Relaxed structures: V3W5

One point defect at a time was put into V3W5: V vacancy (site 1 of 2); W vacancy (next to 5 V and 9 W); V-on-W antisite (next to 5 V and 9 W). The perfect cell has 32 atoms. Its lattice was held, and the atoms relaxed.

V3W5 (P4/mmm), relaxed in PBEsol:
{"group": "P4/mmm", "cell": {"a": 3.08, "c": 12.294}, "sites": [["V", "1a", 0, 0, 0], ["V", "2h", 0.5, 0.5, 0.3769], ["W", "1b", 0, 0, 0.5], ["W", "2g", 0, 0, 0.2527], ["W", "2h", 0.5, 0.5, 0.1238]]}

A neutral V vacancy (site 1 of 2) in V3W5 (P4/mmm), 32-atom cell, relaxed in r2SCAN:
{"group": "I4/mmm", "cell": {"a": 6.193, "c": 24.706}, "sites": [["V", "2b", 0, 0, 0.5], ["V", "4c", 0, 0.5, 0], ["V", "16m", 0.2497, 0.2497, 0.3122], ["W", "4d", 0, 0.5, 0.25], ["W", "4e", 0, 0, 0.1255], ["W", "4e", 0, 0, 0.2495], ["W", "4e", 0, 0, 0.3745], ["W", "8g", 0, 0.5, 0.1255], ["W", "16m", 0.2473, 0.2473, 0.0609]]}

A neutral V vacancy (site 1 of 2) in V3W5 (P4/mmm), 32-atom cell, relaxed in PBEsol:
{"group": "I4/mmm", "cell": {"a": 6.159, "c": 24.588}, "sites": [["V", "2b", 0, 0, 0.5], ["V", "4c", 0, 0.5, 0], ["V", "16m", 0.2498, 0.2498, 0.3121], ["W", "4d", 0, 0.5, 0.25], ["W", "4e", 0, 0, 0.1258], ["W", "4e", 0, 0, 0.2496], ["W", "4e", 0, 0, 0.3745], ["W", "8g", 0, 0.5, 0.1257], ["W", "16m", 0.2474, 0.2474, 0.0608]]}

A neutral W vacancy (next to 5 V and 9 W) in V3W5 (P4/mmm), 32-atom cell, relaxed in r2SCAN:
{"group": "I4mm", "cell": {"a": 6.193, "c": 24.706}, "sites": [["V", "2a", 0, 0, 0.0003], ["V", "2a", 0, 0, 0.5003], ["V", "4b", 0, 0.5, 0.0004], ["V", "8c", 0.2475, 0.2475, 0.1876], ["V", "8c", 0.2496, 0.2496, 0.8112], ["W", "2a", 0, 0, 0.2496], ["W", "2a", 0, 0, 0.3733], ["W", "2a", 0, 0, 0.6262], ["W", "2a", 0, 0, 0.7504], ["W", "2a", 0, 0, 0.8746], ["W", "4b", 0, 0.5, 0.1256], ["W", "4b", 0, 0.5, 0.2488], ["W", "4b", 0, 0.5, 0.3737], ["W", "8c", 0.2455, 0.2455, 0.0633], ["W", "8c", 0.2496, 0.2496, 0.4385]]}

A neutral W vacancy (next to 5 V and 9 W) in V3W5 (P4/mmm), 32-atom cell, relaxed in PBEsol:
{"group": "I4mm", "cell": {"a": 6.159, "c": 24.588}, "sites": [["V", "2a", 0, 0, 0.0003], ["V", "2a", 0, 0, 0.5006], ["V", "4b", 0, 0.5, 0.0003], ["V", "8c", 0.2481, 0.2481, 0.1877], ["V", "8c", 0.2498, 0.2498, 0.8111], ["W", "2a", 0, 0, 0.2494], ["W", "2a", 0, 0, 0.3733], ["W", "2a", 0, 0, 0.6263], ["W", "2a", 0, 0, 0.7501], ["W", "2a", 0, 0, 0.8744], ["W", "4b", 0, 0.5, 0.1258], ["W", "4b", 0, 0.5, 0.2489], ["W", "4b", 0, 0.5, 0.3735], ["W", "8c", 0.2456, 0.2456, 0.0632], ["W", "8c", 0.2497, 0.2497, 0.4385]]}

A neutral V-on-W antisite (next to 5 V and 9 W) in V3W5 (P4/mmm), 32-atom cell, relaxed in r2SCAN:
{"group": "I4mm", "cell": {"a": 6.193, "c": 24.706}, "sites": [["V", "2a", 0, 0, 0.0006], ["V", "2a", 0, 0, 0.1257], ["V", "2a", 0, 0, 0.5006], ["V", "4b", 0, 0.5, 0.0002], ["V", "8c", 0.249, 0.249, 0.188], ["V", "8c", 0.25, 0.25, 0.8115], ["W", "2a", 0, 0, 0.2491], ["W", "2a", 0, 0, 0.3738], ["W", "2a", 0, 0, 0.6263], ["W", "2a", 0, 0, 0.7499], ["W", "2a", 0, 0, 0.8741], ["W", "4b", 0, 0.5, 0.1261], ["W", "4b", 0, 0.5, 0.2498], ["W", "4b", 0, 0.5, 0.3738], ["W", "8c", 0.2487, 0.2487, 0.0625], ["W", "8c", 0.2499, 0.2499, 0.4381]]}

A neutral V-on-W antisite (next to 5 V and 9 W) in V3W5 (P4/mmm), 32-atom cell, relaxed in PBEsol:
{"group": "I4mm", "cell": {"a": 6.159, "c": 24.588}, "sites": [["V", "2a", 0, 0, 0.0005], ["V", "2a", 0, 0, 0.1258], ["V", "2a", 0, 0, 0.5006], ["V", "4b", 0, 0.5, 0.0002], ["V", "8c", 0.2489, 0.2489, 0.188], ["V", "8c", 0.25, 0.25, 0.8114], ["W", "2a", 0, 0, 0.2493], ["W", "2a", 0, 0, 0.3736], ["W", "2a", 0, 0, 0.6264], ["W", "2a", 0, 0, 0.7498], ["W", "2a", 0, 0, 0.8738], ["W", "4b", 0, 0.5, 0.1263], ["W", "4b", 0, 0.5, 0.2498], ["W", "4b", 0, 0.5, 0.3737], ["W", "8c", 0.2485, 0.2485, 0.0624], ["W", "8c", 0.2499, 0.2499, 0.4382]]}
